Relaxed structures: Pt3CuAl4

In Pt3CuAl4, one Al atom in 16 (next to 1 Cu and 6 Pt) was replaced by Si, Ge or In. All runs used one cell of 32 atoms, in which the atoms and the lattice relaxed.

Si substituting for Al (next to 1 Cu and 6 Pt) in Pt3CuAl4 (R3), 1 in 16, relaxed in PBEsol (VASP):
{"group": "R3", "cell": {"a": 13.709, "c": 8.343}, "sites": [["Al", "9b", 0.0001, 0.4996, 0.6551], ["Al", "9b", 0.0514, 0.3522, 0.4491], ["Al", "9b", 0.0516, 0.8516, 0.4478], ["Al", "9b", 0.1349, 0.1155, 0.1163], ["Al", "9b", 0.1462, 0.6988, 0.4497], ["Cu", "3a", 0, 0, 0.3514], ["Cu", "9b", 0.0001, 0.4995, 0.348], ["Pt", "9b", 0.0189, 0.6372, 0.8834], ["Pt", "9b", 0.0197, 0.1359, 0.8811], ["Pt", "9b", 0.0284, 0.2146, 0.216], ["Pt", "9b", 0.1888, 0.4753, 0.2181], ["Si", "3a", 0, 0, 0.6546]]}

Ge substituting for Al (next to 1 Cu and 6 Pt) in Pt3CuAl4 (R3), 1 in 16, relaxed in PBEsol (VASP):
{"group": "R3", "cell": {"a": 13.732, "c": 8.372}, "sites": [["Al", "9b", 0.0506, 0.3525, 0.4492], ["Al", "9b", 0.0525, 0.8529, 0.4467], ["Al", "9b", 0.1374, 0.1178, 0.1149], ["Al", "9b", 0.1474, 0.7, 0.451], ["Al", "9b", 0.1657, 0.8321, 0.9884], ["Cu", "3a", 0, 0, 0.3447], ["Cu", "9b", 0.0027, 0.5009, 0.3476], ["Ge", "3a", 0, 0, 0.6524], ["Pt", "9b", 0.0162, 0.636, 0.8848], ["Pt", "9b", 0.0211, 0.1392, 0.8846], ["Pt", "9b", 0.0273, 0.2122, 0.2167], ["Pt", "9b", 0.1843, 0.4686, 0.2169]]}

In substituting for Al (next to 1 Cu and 6 Pt) in Pt3CuAl4 (R3), 1 in 16, relaxed in PBEsol (VASP):
{"group": "R3", "cell": {"a": 13.758, "c": 8.443}, "sites": [["Al", "9b", 0.0486, 0.3525, 0.4468], ["Al", "9b", 0.0526, 0.8539, 0.4458], ["Al", "9b", 0.1384, 0.1189, 0.113], ["Al", "9b", 0.1479, 0.699, 0.4519], ["Al", "9b", 0.1648, 0.8299, 0.9878], ["Cu", "3a", 0, 0, 0.3366], ["Cu", "9b", 0.0029, 0.5017, 0.3469], ["In", "3a", 0, 0, 0.6549], ["Pt", "9b", 0.0144, 0.6355, 0.886], ["Pt", "9b", 0.019, 0.1444, 0.891], ["Pt", "9b", 0.0282, 0.2109, 0.2184], ["Pt", "9b", 0.179, 0.4614, 0.2152]]}
